Crystal record: Ru2Co7Cu7 (P3m1)

The starting structure is that of Co (P6_3/mmc), with 7/16 of the Co replaced by Cu and 1/8 of the Co replaced by Ru in one ordered arrangement.

Our DFT code relaxed the cell in r2SCAN, with our DFT code's soft PAW datasets, plane waves to 500 eV, Gaussian smearing of 0.1 eV. A copy was also relaxed with PBEsol (our DFT code) and the machine-learned potential MACE-MPA-0.

Computing times, on virtual CPUs of a shared AMD EPYC server
Method | k-points | One run
r2SCAN (our DFT code) | 14×14×1 | 2.6 min on 2 CPUs
r2SCAN (VASP) | 14×14×1 | not given
PBEsol (our DFT code) | 14×14×1 | 1.8 min on 2 CPUs
TASK (VASP) | 14×14×1 | not given
r2SCAN (our DFT code, second run) | 14×14×1 | 98 s on 2 CPUs
HSE06 (our DFT code) | 13×13×1 | 2.7 min on 16 CPUs
MACE-MPA-0 | n/a | under 1 s on 1 CPU
One run is the wall time to compute the 16-atom cell from scratch, at fixed geometry with those k-points, plus any analysis of its bands, orbitals and charges, which differs between methods.

r2SCAN tends to overstate a metal's moments. The density of states is a broadened average over interpolated bands, and can be 20% or more from the value at the Fermi level itself. Bulk Ru2Co7Cu7 was computed with parallel spins. At its relaxed geometry under PBEsol, the lower of two antiparallel starts ends within 15 meV per magnetic atom, so the true order is left open. The k-mesh alone can make changes of about 3% in the density of states, so its trend here is hardly resolved. A review of the runs doubts the density of states and formation energy from HSE06 (our DFT code), as the run may have ended in a false, metastable or unconverged electronic or spin state.

Property | Method and value
Formation energy (eV/atom) | r2SCAN gives 0.121, PBEsol gives 0.127, MACE-MPA-0 gives 0.128
Bulk modulus (GPa) | MACE-MPA-0 gives 165
Density of states within 0.4 eV of E_F (states/eV per atom) | r2SCAN gives 0.64, PBEsol gives 0.85

The hybrid HISS in our DFT code has no result, as its electronic state failed the program's own checks.

At 0 K, MACE-MPA-0 finds no imaginary vibration at the zone centre. In r2SCAN it is unstable against its elements.

The crystal is trigonal (P3m1). Its primitive cell in POSCAR format:
Ru2Co7Cu7
1.0
2.545 0 0
-1.2725 2.204 0
0 0 33.1149
Co Cu Ru
7 7 2
Direct
0.6667 0.3333 0.027
0 0 0.2209
0 0 0.3469
0.6667 0.3333 0.4046
0.6667 0.3333 0.5309
0.6667 0.3333 0.7809
0 0 0.9692
0.6667 0.3333 0.2837
0 0 0.4678
0 0 0.5937
0.6667 0.3333 0.6559
0 0 0.7183
0 0 0.8437
0.6667 0.3333 0.9064
0 0 0.0922
0.6667 0.3333 0.1578